Magnetic moments of BaAgVF6 (P-31c)

The starting structure is that of LiCaNiF6 (P-31c), with Ni replaced by V, Ca replaced by Ba, and Li replaced by Ag.

Method
VASP relaxed the atoms and the lattice in PBE+U, with PBE PAW potentials (F, V_pv, Ag, Ba_sv_GW), a 520 eV cutoff, Gaussian smearing of 0.05 eV, U = 3.25 eV on V d and 5×5×2 k-points along the computed cell's own vectors. r2SCAN was run once at that geometry, with no U, from the same starting spins. The spins are collinear and spin–orbit coupling is left out, so no moment has an orbital part. An atom's moment is the part within a sphere round it, so the atoms' moments needn't add up to the cell's. In a test, such moments on V to Ni lay typically 0.2 to 0.4 μB from measured ordered moments. In a test, a search of spin orders like the one below ended with antiparallel spins for three in four known antiferromagnets, and with parallel ones for seven in eight ferromagnets.

Computing times, on virtual CPUs of a shared Intel Xeon server
Method | k-points | Work | Runs | Total CPU time
PBE+U (VASP) | 5×5×2 | 1 cell of 18 atoms, relaxed | 3 | 67 min
r2SCAN (VASP) | 5×5×2 | 1 cell of 18 atoms, fixed geometry | 1 | 80 min
A total includes any relaxation, mostly from another method's geometry, and further runs for band edges, spin states, other properties or references, whose cells and meshes can differ.

The PBE+U formation energy is against the pure elements, each relaxed by the same method but with no U on V. It includes the fitted corrections of Wang et al. (2021) that the Materials Project uses: −0.462 eV for each F and −1.700 eV for each V. In a test on known compounds, such values lay typically 0.05 eV per atom from measured enthalpies, and over 0.18 in one case of ten. It doesn't show whether the crystal is stable against other compounds.

Structure
The crystal is trigonal (P-31c). Its 18-atom cell in POSCAR format:
BaAgVF6
1.0
5.9445 0 0
-2.9722 5.148 0
0 0 10.5961
F V Ag Ba
12 2 2 2
Direct
0.3899 0.0619 0.1428
0.6101 0.672 0.6428
0.328 0.9381 0.6428
0.0619 0.3899 0.6428
0.9381 0.6101 0.3572
0.9381 0.328 0.1428
0.672 0.6101 0.1428
0.672 0.0619 0.3572
0.0619 0.672 0.8572
0.3899 0.328 0.3572
0.6101 0.9381 0.8572
0.328 0.3899 0.8572
0.3333 0.6667 0.75
0.6667 0.3333 0.25
0.3333 0.6667 0.25
0.6667 0.3333 0.75
0 0 0
0 0 0.5

Spin moments in μB, in the same order of atoms:
PBE+U: 0.00 0.00 0.00 0.00 0.00 0.00 0.00 0.00 0.00 0.00 0.00 0.00 1.90 1.90 0.00 0.00 0.00 0.00
r2SCAN: 0.00 0.00 0.00 0.00 0.00 0.00 0.00 0.00 0.00 0.00 0.00 0.00 1.86 1.86 0.00 0.00 0.00 0.00

Results
Property | Method and value
Net spin moment of the 18-atom cell | PBE+U gives 4.00 μB, r2SCAN gives 4.00 μB
Formation energy | PBE+U gives −3.130 eV/atom
Volume | PBE+U gives 18.01 Å³ per atom

In PBE+U the state given has parallel spins, and a gap at the computed k-points. Its spins started with sizes of 3 μB on V. The crystal was first relaxed from a start with parallel spins, and one other pattern of signs was then tried at that geometry. The first state is the one given. The other had antiparallel spins that cancel, and lay within 1 meV per atom of V of it, above or below. So small a difference leaves the true order open. The relaxation kept the symmetry of the atoms and their starting spins. Any distortions of under 0.02 Å were then averaged out.